Relaxed structures: Ca2IrPdZn

In Ca2IrPdZn, every Ir atom was replaced by Co or Ru. Each began in the structure of Ca2IrPdZn, and the atoms and the lattice relaxed within its symmetry.

Ca2IrPdZn (Imm2), relaxed in PBEsol (VASP):
{"group": "Imm2", "cell": {"a": 4.146, "b": 8.605, "c": 5.648}, "sites": [["Ca", "4d", 0, 0.2987, 0.0004], ["Ir", "2a", 0, 0, 0.7353], ["Pd", "2a", 0, 0, 0.2627], ["Zn", "2b", 0, 0.5, 0.4852]]}

Ca2CoPdZn (Imm2), held on the lattice of Ca2IrPdZn, spin-polarized, relaxed in PBEsol (VASP):
{"group": "Imm2", "cell": {"a": 4.146, "b": 8.605, "c": 5.648}, "sites": [["Ca", "4d", 0, 0.2975, 0.9969], ["Co", "2a", 0, 0, 0.7426], ["Pd", "2a", 0, 0, 0.2723], ["Zn", "2b", 0, 0.5, 0.4754]]}
